Orthorhombic Ge2WMo2 from first principles

This crystal was derived from Ti2WMo2 (Fmm2; itself made from Mo by substitution) by replacing Ti by Ge.

r2SCAN: meta-GGA DFT (VASP), gave the structure
PBEsol: plane-wave DFT (VASP), relaxed for itself
PET-OMAD-S: machine-learned potential, relaxed for itself

Computing times, on virtual CPUs of a shared Intel Xeon server
Method | k-points | One run
r2SCAN (VASP) | 17×17×17 | 3.8 min on 16 CPUs
PBEsol (VASP) | 17×17×17 | 2.8 min on 12 CPUs
PET-OMAD-S | n/a | under 1 s on 1 CPU
One run is the wall time to compute the 5-atom cell from scratch, at fixed geometry with those k-points, plus any analysis of its bands, orbitals and charges, which differs between methods.

A machine-learned potential finds that this structure, once disturbed, distorts and gains at least 6 meV per atom. The density of states is a broadened average over interpolated bands, and can be 20% or more from the value at the Fermi level itself.

Property | r2SCAN | PBEsol | PET-OMAD-S
Formation energy (eV/atom) | 0.218 | 0.143 | 0.159
Volume per atom (Å³) | 17.77 | 16.73 | 16.78
Density of states at E_F (states/eV per atom) | 0.30 | 0.41 | n/a

It has no band gap in r2SCAN, and the states at the Fermi level are mainly Mo d and W d.

At 0 K, PET-OMAD-S finds a vibration that is very soft or unstable. In r2SCAN it is unstable against its elements.

The crystal is orthorhombic (Fmm2). Its primitive cell in POSCAR format:
Ge2WMo2
1.0
2.216 1.6172 0
2.216 -1.6172 0
0 1.6172 -12.3943
Ge Mo W
2 2 1
Direct
0.5762 0.4238 0.8475
0.2232 0.7768 0.5535
0.9889 0.0111 0.0222
0.4003 0.5997 0.1995
0.8113 0.1887 0.3773